Tetragonal Ni2Cu2Sn from first principles

Ni2Cu2Sn was modelled from Au2Cu2Sn (Imm2; itself made from Cu by substitution) by replacing Au by Ni.

Method
Structure relaxed by r2SCAN in a DFT program. Relaxed separately: the hybrid HSE06 and PBEsol.

Computing times, on virtual CPUs of a shared AMD EPYC server
Method | k-points | One run
r2SCAN | 10×10×10 | 61 s on 1 CPU
PBEsol | 10×10×10 | 42 s on 1 CPU
r2SCAN (second run) | 10×10×10 | 1.7 min on 1 CPU
HISS | 8×8×8 | 58 s on 4 CPUs
HSE06 | 8×8×8 | 58 s on 4 CPUs
One run is the wall time to compute the 5-atom cell from scratch, at fixed geometry with those k-points, plus any analysis of its bands, orbitals and charges, which differs between methods.

A machine-learned potential finds that this structure, once disturbed, distorts and gains at least 12 meV per atom. The properties listed below are for a state with no moment on Ni. HSE06 tends to make a metal's bands too wide and its moments too large, so a GGA is often nearer to measurement. The density of states is a broadened average over interpolated bands, and can be 20% or more from the value at the Fermi level itself.

Properties
Formation energy (eV/atom): r2SCAN gives 0.119, HSE06 gives 0.083, PBEsol gives 0.050
Volume per atom (Å³): r2SCAN gives 12.93, HSE06 gives 13.12, PBEsol gives 12.81
Density of states at E_F (states/eV per atom): r2SCAN gives 0.56, HSE06 gives 0.36, PBEsol gives 0.60
Highest phonon at Γ (cm⁻¹): r2SCAN gives 231, HSE06 gives 221, PBEsol gives 234

It has no band gap in r2SCAN. It has none in HISS or HSE06 either.

Stability
At 0 K, r2SCAN finds no imaginary vibration at the zone centre, though PBEsol finds almost no stiffness against one strain. In r2SCAN it is unstable against its elements.

Structure
data_Ni2Cu2Sn
_symmetry_space_group_name_H-M 'I4mm'
_symmetry_Int_Tables_number 107
_cell_length_a 3.089
_cell_length_b 3.089
_cell_length_c 13.555
_cell_angle_alpha 90
_cell_angle_beta 90
_cell_angle_gamma 90
loop_
_atom_site_label
_atom_site_fract_x
_atom_site_fract_y
_atom_site_fract_z
Cu1 0 0 0.3951
Cu2 0 0 0.2154
Sn1 0 0 0.5972
Ni1 0 0 0.9895
Ni2 0 0 0.8028